Relaxed structures: InClBr2

In InClBr2, every In atom was replaced by Al, Ga, Sb or Tl. Each began in the structure of InClBr2, and the atoms and the lattice relaxed within its symmetry.

InClBr2 (P1), relaxed in HSE06+D3(BJ):
8
Lattice="6.528 0.0074 -0.1909 -3.2574 5.7247 0.4276 -0.8713 -2.2775 6.0709" pbc="T T T"
In 0 3.826 0.222
In 3.269 5.727 0.242
Br 2.19 -0.146 1.503
Cl 2.165 3.866 1.57
Br -1.009 1.836 1.663
Br 0.108 -0.265 4.621
Cl 3.506 1.782 4.753
Br 0.213 3.483 4.813

AlClBr2 (P1), relaxed in r2SCAN+D3(BJ):
8
Lattice="6.1436 0.0054 -0.1631 -3.0661 5.4012 0.3939 -0.7936 -2.1701 6.0802" pbc="T T T"
Al 3.074 5.384 0.231
Br 2.028 -0.181 1.418
Cl 1.997 3.702 1.445
Br -0.884 1.732 1.557
Br 0.076 -0.273 4.728
Cl 3.358 1.694 4.902
Br 0.254 3.222 4.888
Al -0.794 1.453 6.289

AlClBr2 (P1), relaxed in HSE06+D3(BJ):
8
Lattice="6.0908 0.0059 -0.1641 -3.0396 5.3515 0.387 -0.7906 -2.153 5.983" pbc="T T T"
Al 3.048 5.335 0.224
Br 2.016 -0.168 1.41
Cl 1.987 3.659 1.435
Br -0.889 1.717 1.545
Br 0.081 -0.275 4.637
Cl 3.321 1.668 4.8
Br 0.244 3.198 4.794
Al -0.79 1.437 6.187

GaClBr2 (P1), relaxed in r2SCAN+D3(BJ):
8
Lattice="6.2282 0.0054 -0.1663 -3.1083 5.4654 0.409 -0.8078 -2.182 6.0854" pbc="T T T"
Ga 3.116 5.456 0.244
Br 2.061 -0.179 1.43
Cl 2.041 3.73 1.494
Br -0.905 1.755 1.587
Br 0.082 -0.255 4.713
Cl 3.386 1.721 4.87
Br 0.25 3.284 4.894
Ga -0.808 1.476 6.302

GaClBr2 (P1), relaxed in rVV10:
8
Lattice="6.3188 0.0047 -0.1662 -3.1539 5.5435 0.4185 -0.8208 -2.1984 6.0201" pbc="T T T"
Ga 3.161 5.527 0.256
Br 2.102 -0.166 1.462
Cl 2.084 3.764 1.534
Br -0.945 1.782 1.621
Br 0.102 -0.241 4.62
Cl 3.423 1.752 4.772
Br 0.245 3.363 4.813
Ga -0.822 1.505 6.241

GaClBr2 (P1), relaxed in HSE06+D3(BJ):
8
Lattice="6.1839 0.0056 -0.1678 -3.0861 5.4238 0.4037 -0.8062 -2.1665 5.9895" pbc="T T T"
Ga 3.095 5.414 0.238
Br 2.052 -0.166 1.422
Cl 2.032 3.692 1.485
Br -0.912 1.742 1.575
Br 0.087 -0.255 4.624
Cl 3.354 1.701 4.77
Br 0.24 3.266 4.803
Ga -0.806 1.463 6.202

SbClBr2 (P1), relaxed in r2SCAN+D3(BJ):
8
Lattice="7.4631 0.1736 -0.1067 -3.5735 6.1736 0.4531 -0.9873 -2.429 5.8151" pbc="T T T"
Sb 0.134 4.229 0.39
Br 2.879 -0.061 1.488
Cl 2.248 3.927 1.499
Br -1.024 2.397 1.819
Br 0.163 -0.651 4.275
Cl 3.719 2.127 4.609
Br 0.673 4.21 4.795
Sb 2.892 3.883 6.046

SbClBr2 (P1), relaxed in rVV10 (doubtful: it relaxed to a cell whose proportions differ from the given one's by over 8%):
8
Lattice="7.0866 0.053 -0.188 -3.4961 6.0966 0.4447 -0.9606 -2.4197 6.0365" pbc="T T T"
Sb 0.043 4.098 0.366
Br 2.615 -0.079 1.581
Cl 2.231 3.909 1.596
Br -1.114 2.124 1.833
Br 0.151 -0.473 4.436
Cl 3.611 1.97 4.639
Br 0.347 3.93 4.783
Sb 2.634 3.732 6.18

SbClBr2 (P1), relaxed in HSE06+D3(BJ):
8
Lattice="7.3657 0.1644 -0.0931 -3.5315 6.0795 0.4453 -0.9638 -2.3834 5.6911" pbc="T T T"
Sb 0.126 4.161 0.354
Br 2.848 -0.042 1.465
Cl 2.223 3.844 1.474
Br -1.034 2.357 1.798
Br 0.189 -0.632 4.177
Cl 3.675 2.079 4.513
Br 0.664 4.174 4.704
Sb 2.862 3.82 5.963

TlClBr2 (P1), relaxed in rVV10:
8
Lattice="6.8084 0.0019 -0.1994 -3.4018 5.9808 0.4677 -0.9144 -2.3394 6.0677" pbc="T T T"
Tl 3.406 5.974 0.279
Br 2.318 -0.117 1.582
Cl 2.294 3.987 1.695
Br -1.121 1.922 1.763
Br 0.165 -0.229 4.542
Cl 3.611 1.871 4.655
Br 0.185 3.721 4.77
Tl -0.919 1.638 6.31

TlClBr2 (P1), relaxed in HSE06+D3(BJ):
8
Lattice="6.6622 0.0044 -0.1989 -3.327 5.8438 0.451 -0.8956 -2.3026 6.0532" pbc="T T T"
Tl 3.335 5.84 0.26
Br 2.25 -0.133 1.524
Cl 2.23 3.923 1.635
Br -1.059 1.88 1.705
Br 0.13 -0.241 4.576
Cl 3.547 1.828 4.683
Br 0.194 3.596 4.794
Tl -0.899 1.588 6.286

GaClBr2 (P1), held on the lattice of InClBr2, relaxed in r2SCAN+D3(BJ):
8
Lattice="6.5853 0.0072 -0.1864 -3.2858 5.7817 0.4329 -0.8714 -2.2986 6.1818" pbc="T T T"
Ga 3.296 5.761 0.246
Br 2.126 -0.286 1.403
Cl 2.112 4.051 1.491
Br -0.843 1.863 1.572
Br -0.04 -0.259 4.831
Cl 3.61 1.928 4.98
Br 0.296 3.384 5.014
Ga -0.87 1.574 6.408

GaClBr2 (P1), held on the lattice of InClBr2, relaxed in rVV10:
8
Lattice="6.6518 0.0069 -0.1918 -3.3194 5.8439 0.4416 -0.8875 -2.3119 6.0983" pbc="T T T"
Ga 3.329 5.816 0.25
Br 2.161 -0.272 1.438
Cl 2.151 4.071 1.526
Br -0.882 1.884 1.607
Br -0.022 -0.245 4.714
Cl 3.624 1.949 4.858
Br 0.279 3.457 4.908
Ga -0.887 1.595 6.327

GaClBr2 (P1), held on the lattice of InClBr2, relaxed in HSE06+D3(BJ):
8
Lattice="6.5284 0.0077 -0.1902 -3.2573 5.7251 0.4282 -0.8708 -2.2768 6.07" pbc="T T T"
Ga 3.269 5.706 0.238
Br 2.114 -0.269 1.394
Cl 2.1 3.997 1.477
Br -0.856 1.846 1.558
Br -0.031 -0.259 4.728
Cl 3.568 1.898 4.863
Br 0.281 3.364 4.909
Ga -0.869 1.557 6.292
